Computed properties of ZrPtPd2Ge2 (P2/m)

The starting structure is that of PtGe2 (Pnnm), with 1/2 of the Ge replaced by Pd and 1/2 of the Pt replaced by Zr in one ordered arrangement.

Method
GPAW relaxed the cell in PBE, with GPAW's PBE PAW data sets, plane waves to 550 eV, Gaussian smearing of 0.1 eV. A copy was also relaxed with the machine-learned potential PET-OMAD-S.

Computing times, on virtual CPUs of a shared server
Method | k-points | One run
PBE (GPAW) | 5×8×4 | 2.5 min on 8 CPUs
r2SCAN (VASP) | 5×8×4 | not given
PET-OMAD-S | n/a | under 1 s on 1 CPU
One run is the wall time to compute the 12-atom cell from scratch, at fixed geometry with those k-points, plus any analysis of its bands, orbitals and charges, which differs between methods.

The density of states is a broadened average over interpolated bands, and can be 20% or more from the value at the Fermi level itself.

Structure
The crystal is monoclinic (P2/m). Its primitive cell in extended XYZ format, in Å:
12
Lattice="6.1428 0 1.0693 0 4.0409 0 1.9768 0 8.444" pbc="T T T"
Ge 6.191 2.02 6.302
Ge 1.929 2.02 3.211
Ge 6.778 0 8.91
Ge 1.342 0 0.603
Zr 2.111 0 5.466
Zr 6.008 0 4.047
Pd 3.349 0 2.708
Pd 4.771 0 6.805
Pd 5.343 2.02 2.202
Pd 2.777 2.02 7.311
Pt 4.06 2.02 4.757
Pt 3.071 2.02 0.535

Stability
At 0 K, PET-OMAD-S finds it unstable, with imaginary vibration in a supercell of 48 atoms (down to 34i cm⁻¹).

Properties
Formation energy (eV/atom): PBE gives −0.510, PET-OMAD-S gives −0.559
Volume per atom (Å³): PBE gives 16.76, PET-OMAD-S gives 16.03
Bulk modulus (GPa): PET-OMAD-S gives 146
Density of states within 0.4 eV of E_F (states/eV per atom): PBE gives 0.59

It has no band gap in PBE.